Relaxed structures: AuAlO2

One point defect at a time was put into AuAlO2: Al vacancy; Au vacancy; Al-on-Au antisite. The perfect cell has 28 atoms. Its lattice was held, and the atoms relaxed.

A neutral Al vacancy in AuAlO2 (R-3m), 28-atom cell, relaxed in PBEsol (VASP):
{"group": "R-3", "cell": {"a": 7.667, "c": 18.264}, "sites": [["Al", "18f", 0.0529, 0.8062, 0.6661], ["Au", "3b", 0, 0, 0.5], ["Au", "18f", 0.0452, 0.8023, 0.1666], ["O", "6c", 0, 0, 0.3859], ["O", "18f", 0.0428, 0.8078, 0.2798], ["O", "18f", 0.052, 0.7873, 0.0572]]}

A neutral Au vacancy in AuAlO2 (R-3m), 28-atom cell, relaxed in PBEsol (VASP):
{"group": "R-3", "cell": {"a": 7.667, "c": 18.264}, "sites": [["Al", "3b", 0, 0, 0.5], ["Al", "18f", 0.0479, 0.8155, 0.1655], ["Au", "18f", 0.0491, 0.8047, 0.6658], ["O", "6c", 0, 0, 0.1189], ["O", "18f", 0.0447, 0.8066, 0.5522], ["O", "18f", 0.05, 0.8055, 0.7788]]}

A neutral Al-on-Au antisite in AuAlO2 (R-3m), 28-atom cell, relaxed in PBEsol (VASP):
{"group": "R-3", "cell": {"a": 7.667, "c": 18.264}, "sites": [["Al", "3a", 0, 0, 0], ["Al", "3b", 0, 0, 0.5], ["Al", "18f", 0.0475, 0.8105, 0.1657], ["Au", "18f", 0.0538, 0.8088, 0.6668], ["O", "6c", 0, 0, 0.1105], ["O", "18f", 0.0472, 0.8091, 0.5516], ["O", "18f", 0.0474, 0.811, 0.7822]]}
